Sr4Cd3Ga (Pmm2)

This crystal was modelled from Sr4Zn3Ga (Pmm2) by replacing Zn by Cd.

Method
We optimised the atoms and lattice with plane-wave r2SCAN in our DFT code, keeping the symmetry. For comparison we relaxed it with the hybrid HISS (our DFT code) and PBEsol (our DFT code).

Computing times, on virtual CPUs of a shared AMD EPYC server
Method | k-points | One run
r2SCAN (our DFT code) | 9×8×4 | 3 min on 2 CPUs
PBEsol (our DFT code) | 9×8×4 | 2.8 min on 1 CPU
v2-sregTM (VASP) | 9×8×4 | not given
r2SCAN+SOC (our DFT code) | 9×8×4 | 3.1 min on 6 CPUs
HISS (our DFT code) | 7×7×3 | 79 s on 8 CPUs
One run is the wall time to compute the 8-atom cell from scratch, at fixed geometry with those k-points, plus any analysis of its bands, orbitals and charges, which differs between methods.

HISS tends to make a metal's bands too wide and its moments too large, so a GGA is often nearer to measurement. HISS is a doubly range-separated hybrid on PBE, with exact exchange only at middle range. The density of states is a broadened average over interpolated bands, and can be 20% or more from the value at the Fermi level itself.

Structure
The crystal is orthorhombic (Pmm2). Its primitive cell in JSON:
{"lattice_angstrom": [[4.9582, 0.0, 0.0], [0.0, 4.4342, 0.0], [0.0, 0.0, 12.4265]], "species": ["Cd", "Cd", "Cd", "Ga", "Sr", "Sr", "Sr", "Sr"], "fractional": [[0.0, 0.0, 0.7104], [0.0, 0.5, 0.2039], [0.5, 0.0, 0.5768], [0.5, 0.5, 0.0738], [0.0, 0.0, 0.0013], [0.0, 0.5, 0.494], [0.5, 0.0, 0.279], [0.5, 0.5, 0.7959]]}

Properties
Formation energy (eV/atom): r2SCAN gives −0.346, PBEsol gives −0.303
Volume per atom (Å³): r2SCAN gives 34.15, HISS gives 34.92, PBEsol gives 32.66
Bulk modulus (GPa): r2SCAN gives 27, PBEsol gives 27
Density of states at E_F (states/eV per atom): r2SCAN gives 0.83, HISS gives 0.63, PBEsol gives 0.90
Shear modulus (GPa): r2SCAN gives 11, PBEsol gives 11
Debye temperature from elasticity (K): r2SCAN gives 162, PBEsol gives 158

It has no band gap in r2SCAN. It has none in HISS either.

Stability
At 0 K, PBEsol finds no imaginary vibration at the zone centre.